Zn3CdGe4As6Sb2 (P1)

Zn3CdGe4As6Sb2 was built from Cd2Sn2As3Sb (C2) by replacing 75% of the Cd by Zn in an ordered pattern, then replacing Sn by Ge.

VASP relaxed the cell in r2SCAN, with PBE PAW potentials (Zn, Ge_d, As, Cd, Sb), a 500 eV cutoff, Gaussian smearing of 0.02 eV. That geometry also served for the hybrid HSE06 (VASP). A copy was also relaxed with PBEsol (VASP).

Computing times, on virtual CPUs of a shared AMD EPYC server
Method | k-points | One run
r2SCAN (VASP) | 4×4×3 | 5.5 min on 16 CPUs
PBEsol (VASP) | 4×4×3 | 3.8 min on 6 CPUs
HSE06 (VASP) | 2×2×2 | 5.9 min on 16 CPUs
One run is the wall time to compute the 16-atom cell from scratch, at fixed geometry with those k-points, plus any analysis of its bands, orbitals and charges, which differs between methods.

Spin-orbit coupling is left out of the properties listed below, though the crystal holds Sb.

The crystal is triclinic, P1 (No. 1), with a = 7.062 Å, b = 7.099 Å, c = 8.291 Å, α = 89.4°, β = 89.8°, γ = 71.7°. Its sites are As (0.628, 0.360, 0.121), (0.132, 0.869, 0.633), (0.633, 0.862, 0.880), (0.151, 0.362, 0.380), (0.125, 0.370, 0.884), (0.627, 0.888, 0.385); Cd (0.763, 0.501, 0.367); Zn (0.262, 0, 0.868), (0.234, 0.504, 0.635), (0.740, 0.997, 0.127); Ge (0.758, 0.496, 0.892), (0.262, 0.998, 0.393), (0.264, 0.478, 0.128), (0.764, 0.980, 0.635); Sb (0.622, 0.367, 0.640), (0.132, 0.870, 0.131).

Property | Method and value
Band gap (eV) | r2SCAN gives 0.21, HSE06 gives 0.65
Formation energy (eV/atom) | r2SCAN gives −0.144, PBEsol gives −0.048
Volume per atom (Å³) | r2SCAN gives 24.67, PBEsol gives 24.47

The r2SCAN gap is so narrow that the bands may be crossed or inverted.

At 0 K, the machine-learned potential SevenNet-0 finds no imaginary vibration at the zone centre.